Relaxed structures: NaLiNb2O6

Hydrostatic pressure was applied to NaLiNb2O6. The atoms and the lattice relaxed at each pressure.

NaLiNb2O6 (R3), relaxed in PBE (CP2K):
{"group": "R3", "cell": {"a": 5.427, "c": 14.053}, "sites": [["Li", "3a", 0, 0, 0.2143], ["Na", "3a", 0, 0, 0.7376], ["Nb", "3a", 0, 0, 0.4998], ["Nb", "3a", 0, 0, 0.9964], ["O", "9b", 0.0016, 0.3979, 0.2667], ["O", "9b", 0.0092, 0.5808, 0.7694]]}

NaLiNb2O6 (R3), at 1.5 GPa, relaxed in PBEsol (VASP):
{"group": "R3", "cell": {"a": 5.31, "c": 13.744}, "sites": [["Li", "3a", 0, 0, 0.2152], ["Na", "3a", 0, 0, 0.7375], ["Nb", "3a", 0, 0, 0.5024], ["Nb", "3a", 0, 0, 0.9986], ["O", "9b", 0.004, 0.3915, 0.266], ["O", "9b", 0.0107, 0.5852, 0.7682]]}

NaLiNb2O6 (R3), at 1.5 GPa, relaxed in PBE (CP2K):
{"group": "R3", "cell": {"a": 5.396, "c": 13.988}, "sites": [["Li", "3a", 0, 0, 0.2158], ["Na", "3a", 0, 0, 0.7367], ["Nb", "3a", 0, 0, 0.5001], ["Nb", "3a", 0, 0, 0.9966], ["O", "9b", 0.0022, 0.3935, 0.2666], ["O", "9b", 0.0097, 0.5836, 0.7691]]}

NaLiNb2O6 (R3), at 3 GPa, relaxed in PBEsol (VASP):
{"group": "R3", "cell": {"a": 5.287, "c": 13.693}, "sites": [["Li", "3a", 0, 0, 0.7841], ["Na", "3a", 0, 0, 0.2627], ["Nb", "3a", 0, 0, 0.0014], ["Nb", "3a", 0, 0, 0.4974], ["O", "9b", 0.0549, 0.3378, 0.0674], ["O", "9b", 0.0905, 0.7461, 0.5653]]}

NaLiNb2O6 (R3), at 3 GPa, relaxed in PBE (CP2K):
{"group": "R3", "cell": {"a": 5.371, "c": 13.918}, "sites": [["Li", "3a", 0, 0, 0.2167], ["Na", "3a", 0, 0, 0.7368], ["Nb", "3a", 0, 0, 0.5003], ["Nb", "3a", 0, 0, 0.9967], ["O", "9b", 0.0029, 0.3905, 0.2664], ["O", "9b", 0.0103, 0.5858, 0.7688]]}

NaLiNb2O6 (R3), at 4.5 GPa, relaxed in PBEsol (VASP):
{"group": "R3", "cell": {"a": 5.266, "c": 13.645}, "sites": [["Li", "3a", 0, 0, 0.2164], ["Na", "3a", 0, 0, 0.7371], ["Nb", "3a", 0, 0, 0.5028], ["Nb", "3a", 0, 0, 0.9987], ["O", "9b", 0.005, 0.3855, 0.2659], ["O", "9b", 0.0114, 0.589, 0.7679]]}

NaLiNb2O6 (R3), at 4.5 GPa, relaxed in PBE (CP2K):
{"group": "R3", "cell": {"a": 5.347, "c": 13.859}, "sites": [["Li", "3a", 0, 0, 0.7826], ["Na", "3a", 0, 0, 0.2634], ["Nb", "3a", 0, 0, 0.0031], ["Nb", "3a", 0, 0, 0.4994], ["O", "9b", 0.0541, 0.3368, 0.0669], ["O", "9b", 0.0896, 0.7454, 0.5647]]}

NaLiNb2O6 (R3), at 6 GPa, relaxed in PBEsol (VASP):
{"group": "R3", "cell": {"a": 5.246, "c": 13.602}, "sites": [["Li", "3a", 0, 0, 0.2166], ["Na", "3a", 0, 0, 0.7368], ["Nb", "3a", 0, 0, 0.503], ["Nb", "3a", 0, 0, 0.9987], ["O", "9b", 0.0055, 0.3829, 0.266], ["O", "9b", 0.0118, 0.5906, 0.7678]]}

NaLiNb2O6 (R3), at 6 GPa, relaxed in PBE (CP2K):
{"group": "R3", "cell": {"a": 5.324, "c": 13.814}, "sites": [["Li", "3a", 0, 0, 0.2179], ["Na", "3a", 0, 0, 0.7351], ["Nb", "3a", 0, 0, 0.5008], ["Nb", "3a", 0, 0, 0.997], ["O", "9b", 0.0042, 0.3847, 0.2666], ["O", "9b", 0.0113, 0.5901, 0.7686]]}
